Relaxed structures: InSnBr3

Films of InSnBr3 were cut with (0001), (11-20) or (10-11) faces. Each has the bulk's composition, and bare surfaces. Indices refer to the conventional cell of the ordered crystal (R-3). The in-plane lattice was held at the bulk's, and all atoms relaxed.

The (0001) surface of InSnBr3 (R-3), 14.2 Å film, relaxed in PBEsol (VASP):
20
Lattice="7.7237 0 0 -3.8618 6.6889 0 0 0 26.327" pbc="T T F"
In 3.862 2.23 6.798
Br 2.52 0.224 8.462
Br 6.27 2.071 8.462
Br 2.795 4.395 8.462
Sn 0 4.459 9.823
Sn 0 0 9.931
Br 0.641 2.369 11.674
Br -2.131 4.95 11.674
Br 1.49 6.059 11.674
In 3.862 2.23 12.217
In 0 4.459 14.11
Br 2.372 0.63 14.653
Br 5.992 1.739 14.653
Br 3.221 4.32 14.653
Sn 0 0 16.396
Sn 3.862 2.23 16.504
Br 1.066 2.294 17.865
Br -2.408 4.618 17.865
Br 1.342 6.465 17.865
In 0 4.459 19.529

The (11-20) surface of InSnBr3 (R-3), 7.8 Å film, relaxed in PBEsol (VASP):
20
Lattice="11.4336 -0.0676 0 -0.9495 8.3771 0 0 0 20.1258" pbc="T T F"
Br 4.082 1.322 7.056
Br 8.374 4.335 7.065
Br 0.079 7.2 7.25
In 7.501 1.676 8.045
In 3.136 6.893 8.047
Sn 1.571 1.422 8.224
Sn 8.699 6.784 8.182
Br 10.175 1.24 9.614
Br 6.062 6.787 9.659
Br 2.541 4.024 9.775
Br 2.701 0.131 10.351
Br 6.501 2.847 10.512
Br 9.664 5.677 10.466
Sn 3.671 2.733 11.902
Sn 7.027 5.681 11.944
In 9.175 2.411 12.08
In 1.157 5.639 12.079
Br 4.214 5.332 12.876
Br 1.16 2.833 13.07
Br 7.352 8.129 13.061

The (10-11) surface of InSnBr3 (R-3), 12.8 Å film, relaxed in PBEsol (VASP):
20
Lattice="8.4306 0.038 0 -3.5689 6.8497 0 0 0 25.2006" pbc="T T F"
Br 0.207 2.691 7
In 2.656 1.07 7.457
Br 2.26 6.864 8.018
Sn 6.344 2.744 8.39
Br -2.032 5.868 9.382
Br 3.328 3.019 9.707
Sn 3.6 5.89 10.412
Br -0.899 1.995 10.752
In 2.143 1.012 11.77
Br 1.18 6.131 12.082
Br 4.935 5.765 13.118
In -0.89 3.995 13.43
Br 2.152 3.013 14.448
Sn 2.515 6.005 14.789
Br 6.356 2.026 15.494
Br -0.284 5.989 15.818
Sn 3.34 2.301 16.811
Br 3.855 5.032 17.183
In -1.403 3.937 17.744
Br 1.046 2.317 18.2
